Tetragonal TiNi3Cu2 from first principles

TiNi3Cu2 was built from TiNi3Zn2 (P4/mmm) by replacing Zn by Cu.

How was it computed?
Structure relaxed by r2SCAN in our DFT code. Relaxed separately: PBEsol (our DFT code).

Computing times, on virtual CPUs of a shared AMD EPYC server
Method | k-points | One run
r2SCAN (our DFT code) | 13×13×4 | 46 s on 1 CPU
PBEsol (our DFT code) | 13×13×4 | 32 s on 1 CPU
MGGAC (VASP) | 13×13×4 | not given
r2SCAN+SOC (our DFT code) | 13×13×4 | 92 s on 1 CPU
One run is the wall time to compute the 6-atom cell from scratch, at fixed geometry with those k-points, plus any analysis of its bands, orbitals and charges, which differs between methods.

The cell's proportions changed by 37% as it relaxed. A machine-learned potential finds that this structure, once disturbed, distorts and gains at least 7 meV per atom. The properties listed below are for a state with no moment on Ni. The plasma energy is the unscreened one, from the bands' slopes on the Fermi surface, which was sampled on a fine grid of its own, and not on the k-mesh. It is not the plasmon's energy, which is shifted by transitions between bands. Among metals that have been measured, Drude fits to optical data mostly come within 10% of such values for simple and noble metals. They are up to about 40% lower for transition metals and their compounds, and lower still for strongly correlated ones. The mean over directions is a root mean square. The product ρλ of resistivity and mean free path follows from the Fermi surface alone, which was sampled on a fine grid of its own, and not on the k-mesh. It assumes one mean free path λ for all electrons, and gives neither ρ nor λ by itself. The smaller it is, the less resistivity a thin film's or wire's surfaces add. As a guide to real films it is rough: among metals that have been measured, fits to resistivity against thickness match it for some, and are larger for most, at times tenfold. The mean over directions is a harmonic one, and can be far from the value in any one direction: here the values in the basal plane and along c differ by a factor of up to 1.9.

Where are the atoms?
The crystal is tetragonal (P4/mmm). Its primitive cell in fractional coordinates:
a, b, c = 2.992, 2.992, 7.803 Å; α, β, γ = 90°, 90°, 90°
Ti 0 0 0
Ni 0.5 0.5 0.5
Ni 0.5 0.5 0.1714
Ni 0.5 0.5 0.8286
Cu 0 0 0.3397
Cu 0 0 0.6603

What does the calculation predict?
Formation energy (eV/atom): r2SCAN gives −0.159, PBEsol gives −0.187
Volume per atom (Å³): r2SCAN gives 11.64, PBEsol gives 11.51
Drude plasma energy (mean over directions), in eV: r2SCAN gives 3.17, PBEsol gives 3.14
Resistivity times mean free path, ρλ (mean over directions), in 10⁻¹⁶ Ω m²: r2SCAN gives 17.3, PBEsol gives 17.1

It has no band gap in r2SCAN. The machine-learned potential MACE-MPA-0 has no result, as it relaxes the parent to another structure.